Magnetic moments of Dy3Ni2Si3 (Cmcm)

The starting structure is that of Lu3Fe2Si3 (Cmcm), with Lu replaced by Dy, and Fe replaced by Ni.

Method
VASP relaxed the atoms and the lattice in PBE, with PBE PAW potentials (Si, Ni_pv, Dy_3), a 520 eV cutoff, Gaussian smearing of 0.1 eV and 7×7×2 k-points along the computed cell's own vectors. The spins are collinear and spin–orbit coupling is left out, so no moment has an orbital part. An atom's moment is the part within a sphere round it, so the atoms' moments needn't add up to the cell's.

Computing times, on virtual CPUs of a shared Intel Xeon server
Method | k-points | Work | Runs | Total CPU time
PBE (VASP) | 7×7×2 | 1 cell of 16 atoms, relaxed | 4 | 3.4 h
A total includes any relaxation, mostly from another method's geometry, and further runs for band edges, spin states, other properties or references, whose cells and meshes can differ.

The 4f electrons of Dy are frozen in the core, as in Dy³⁺, so no computed moment includes theirs. By Hund's rules the free ion has 10 μB, from spin and orbit together, and a crystal's field can lower that. The PBE formation energy is against the pure elements, each relaxed by the same method, and has no fitted corrections. In a test on known compounds, such values lay typically 0.05 eV per atom from measured enthalpies, and over 0.18 in one case of ten. It doesn't show whether the crystal is stable against other compounds.

Structure
The crystal is orthorhombic, Cmcm (No. 63), with a = 4.147 Å, b = 10.131 Å, c = 13.864 Å. These and the sites are of the conventional cell, and the computed one has 16 atoms.

Element | Site | Position | Spin moment in PBE, without the 4f electrons of Dy (μB)
Si | 4c | 0, 0.6724, 1/4 | 0.00
Si | 8f | 0, 0.3805, 0.0377 | 0.00
Ni | 8f | 0, 0.2028, 0.5958 | 0.00
Dy | 4c | 0, 0.3713, 1/4 | 0.00
Dy | 8f | 0, 0.0888, 0.1099 | 0.00

Results
Property | Method and value
Net spin moment of the 16-atom cell, without the 4f electrons of Dy | PBE gives 0.00 μB
Formation energy | PBE gives −0.824 eV/atom
Volume | PBE gives 18.20 Å³ per atom

In PBE the state given has no atom with a moment of 0.1 μB or more, and no gap or one of under 0.1 eV. Its spins started with sizes of 1.5 μB on Ni. The crystal was first relaxed from a start with parallel spins, and two other patterns of signs were then tried at that geometry. Both ended with much the same moments as the first. An order that wasn't tried may lie lower. The relaxation kept the symmetry of the atoms and their starting spins. Any distortions of under 0.02 Å were then averaged out.